Pb2Sn2TeSe3 (Pmm2)

This crystal was built from PbSnSe2 (Pmmn; itself made from PbSe by substitution) by replacing 25% of the Se by Te in an ordered pattern.

Method
The geometry is from r2SCAN (VASP, 450 eV cutoff) under symmetry constraints. Single-point runs followed with the hybrid HSE06 (VASP). Values from PBEsol (VASP) and the machine-learned potential PET-MAD-S 1.6 follow a separate relaxation.

Computing times, on virtual CPUs of a shared Intel Xeon server
Method | k-points | One run
r2SCAN (VASP) | 6×4×3 | not given
r2SCAN (GPAW) | 6×4×3 | 3.4 min on 4 CPUs
PBEsol (VASP) | 6×4×3 | not given
SCAN+rVV10 (VASP) | 6×4×3 | not given
HSE06 (VASP) | 3×3×2 | not given
PBE0 (PySCF) | 3×3×2 | not given
PET-MAD-S 1.6 | n/a | under 1 s on 1 CPU
One run is the wall time to compute the 8-atom cell from scratch, at fixed geometry with those k-points, plus any analysis of its bands, orbitals and charges, which differs between methods.

Spin-orbit coupling is left out of the properties listed below, though the crystal holds Pb and Te.

Structure
The crystal is orthorhombic, Pmm2 (No. 25), with a = 4.355 Å, b = 6.231 Å, c = 8.889 Å. Its sites are Te 1b (0, 1/2, 0.858); Se 1c (1/2, 0, 0.605), 1b (0, 1/2, 0.372), 1c (1/2, 0, 0.120); Sn 1d (1/2, 1/2, 0.613), 1a (0, 0, 0.393); Pb 1a (0, 0, 0.896), 1d (1/2, 1/2, 0.142).

Properties
Method | Band gap (eV) | Formation energy (eV/atom) | Volume per atom (Å³)
r2SCAN | 0.18 | −0.481 | 30.15
HSE06 | 0.30 | n/a | n/a
PBEsol | 0.00 | −0.430 | 28.61
PET-MAD-S 1.6 | n/a | −0.492 | 30.29

The r2SCAN gap is so narrow that the bands may be crossed or inverted. mBJ in the program VASP has no result, as it failed a test of convergence.

Stability
The polar vibrations of monochalcogenides of Ge, Sn or Pb are sensitive to the pseudopotential, the basis and, with a narrow gap or none, the k-mesh. Under one functional, two programs can differ on them by tens of cm⁻¹, and even on whether the cell is stable, so a difference between methods needn't come from the functional. At 0 K, PBEsol finds it unstable, with imaginary vibration at the zone centre (down to 41i cm⁻¹).